Computed properties of Ag2NbAsO6 (P-1)

Ag2NbAsO6 was derived from Ag2VAsO6 (P-1) by replacing V by Nb.

Method
Our DFT code relaxed the cell in r2SCAN, with our DFT code's soft PAW datasets, plane waves to 500 eV, Gaussian smearing of 0.02 eV. That geometry also served for the hybrid HSE06 (our DFT code). A copy was also relaxed with PBEsol (our DFT code).

Computing times, on virtual CPUs of a shared AMD EPYC server
Method | k-points | One run
r2SCAN (our DFT code) | 4×3×3 | 94 s on 1 CPU
PBEsol (our DFT code) | 4×3×3 | 55 s on 1 CPU
mBJ (VASP) | 4×3×3 | not given
TASK (VASP) | 4×3×3 | not given
HISS (our DFT code) | 2×2×2 | 94 s on 1 CPU
HSE06 (our DFT code) | 2×2×2 | 69 s on 1 CPU
One run is the wall time to compute the 20-atom cell from scratch, at fixed geometry with those k-points, plus any analysis of its bands, orbitals and charges, which differs between methods.

Structure
data_Ag2NbAsO6
_symmetry_space_group_name_H-M 'P-1'
_symmetry_Int_Tables_number 2
_cell_length_a 6.41
_cell_length_b 6.714
_cell_length_c 7.412
_cell_angle_alpha 64.88
_cell_angle_beta 88.21
_cell_angle_gamma 86.59
loop_
_atom_site_label
_atom_site_fract_x
_atom_site_fract_y
_atom_site_fract_z
O1 0.7976 0.0173 0.4761
O2 0.0059 0.8107 0.2723
O3 0.2935 0.1451 0.1078
O4 0.8235 0.2223 0.0616
O5 0.393 0.5987 0.2953
O6 0.0302 0.4149 0.2586
Nb1 0.0764 0.1116 0.269
As1 0.1564 0.6502 0.1899
Ag1 0.3831 0.1118 0.7888
Ag2 0.5746 0.2927 0.3799

Nb has 6 O at 1.77 to 2.26 Å; As has 4 O at 1.68 to 1.69 Å.

Properties
Band gap (eV): r2SCAN gives 2.20, HSE06 gives 3.35, PBEsol gives 1.65
Formation energy (eV/atom): r2SCAN gives −1.545, PBEsol gives −1.386
Volume per atom (Å³): r2SCAN gives 14.41, PBEsol gives 14.30
Mean static permittivity: r2SCAN gives 13.4, PBEsol gives 14.3
Bulk modulus (GPa): PBEsol gives 63
Harmonic-mean electron mass (m_e): r2SCAN gives 0.704, PBEsol gives 0.721

In r2SCAN the gap is indirect; the valence edge is mainly Ag d and O p.

Stability
At 0 K, r2SCAN finds no imaginary vibration at the zone centre.